Crystal record: MgSc2Si2O8 (P-3c1)

MgSc2Si2O8 was derived from CaGa2Si2O8 (P-3c1; itself made from CaAl2Si2O8 by substitution) by replacing Ga by Sc, then replacing Ca by Mg.

PBE: plane-wave DFT (VASP), gave the structure
MACE-MPA-0: machine-learned potential, relaxed for itself

Computing times, on virtual CPUs of a shared server
Method | k-points | One run
PBE (VASP) | 5×5×2 | 4.8 min on 2 CPUs
MACE-MPA-0 | n/a | under 1 s on 1 CPU
One run is the wall time to compute the 26-atom cell from scratch, at fixed geometry with those k-points, plus any analysis of its bands, orbitals and charges, which differs between methods.

Trigonal, P-3c1 (No. 165), with a = 5.233 Å, c = 14.605 Å
O 12g (0.3192, 0.3595, 0.0850), 4d (1/3, 2/3, 0.2317)
Si 4d (1/3, 2/3, 0.1206)
Mg 2b (0, 0, 0)
Sc 4d (2/3, 1/3, 0.1368)

Mg has 6 O at 2.17 Å; Sc has 4 O at 1.92 to 2.04 Å; Si has 4 O at 1.62 to 1.66 Å.

At 0 K, MACE-MPA-0 finds no imaginary vibration at the zone centre.

Band gap (eV): PBE gives 4.86
Formation energy (eV/atom): PBE gives −2.998, MACE-MPA-0 gives −3.156
Volume per atom (Å³): PBE gives 13.32, MACE-MPA-0 gives 13.38
Bulk modulus (GPa): MACE-MPA-0 gives 96

In PBE the gap is nearly direct; the valence edge is mainly O p; the conduction edge is mainly O s and Sc s.